Computed properties of Ba2RhAu (R3m)

This crystal was derived from Ba2IrCu (R3m) by replacing Cu by Au, then replacing Ir by Rh.

r2SCAN: meta-GGA DFT (VASP), gave the structure
HSE06: hybrid DFT (VASP), at the r2SCAN geometry
PBEsol: plane-wave DFT (VASP), relaxed for itself
PET-OMat-S: machine-learned potential, relaxed for itself

Computing times, on virtual CPUs of a shared Intel Xeon server
Method | k-points | One run
r2SCAN (VASP) | 9×9×9 | not given
r2SCAN (GPAW) | 9×9×9 | 9.1 min on 8 CPUs
PBEsol (VASP) | 9×9×9 | not given
SCAN (VASP) | 9×9×9 | not given
TM (VASP) | 9×9×9 | not given
HSE06 (VASP) | 8×8×8 | not given
PET-OMat-S | n/a | under 1 s on 1 CPU
PBEsol+DMFT (w2dynamics) | 8×8×8 | not given
One run is the wall time to compute the 4-atom cell from scratch, at fixed geometry with those k-points, plus any analysis of its bands, orbitals and charges, which differs between methods. HSE06 (VASP) takes its exact exchange from every second k-point along each axis. DMFT's k-points and times are for primitive cells, which can have fewer atoms, and one run covers its bands and all the iterations of its loop.

The Fermi velocity is from interpolated bands, which at times puts it 10 to 20% too low. HSE06 tends to make a metal's bands too wide and its moments too large, so a GGA is often nearer to measurement. The density of states is a broadened average over interpolated bands, and can be 20% or more from the value at the Fermi level itself.

The crystal is trigonal, R3m (No. 160, hexagonal axes), with a = 4.610 Å, c = 25.389 Å. Its sites are Au 3a (0, 0, 0.2524); Ba 3a (0, 0, 0.9990), 3a (0, 0, 0.8392); Rh 3a (0, 0, 0.5860).

Method | Formation energy (eV/atom) | Volume per atom (Å³) | Density of states at E_F (states/eV per atom) | Mean Fermi velocity (10⁵ m/s)
r2SCAN | −0.446 | 38.94 | 0.78 | 1.9
HSE06 | n/a | n/a | 0.51 | 3.1
PBEsol | −0.352 | 36.79 | 0.81 | 2.0
PET-OMat-S | −0.369 | 40.25 | n/a | n/a

It has no band gap in r2SCAN, and the states at the Fermi level are mainly Rh d. It has none in HSE06 either. With 12×12×12 k-points in place of 9×9×9, r2SCAN gives a mean Fermi velocity of 2.1 × 10⁵ m/s. Dynamical mean-field theory (PBEsol+DMFT in w2dynamics; U = 4.5 eV and J = 0.67 eV on Rh d) describes the paramagnet at 600 K. Such results depend on U and J. The paramagnet is a Fermi liquid. It has a mass enhancement of 1.1 and no large unscreened d moment.

At 0 K, PET-OMat-S finds almost no stiffness against one strain.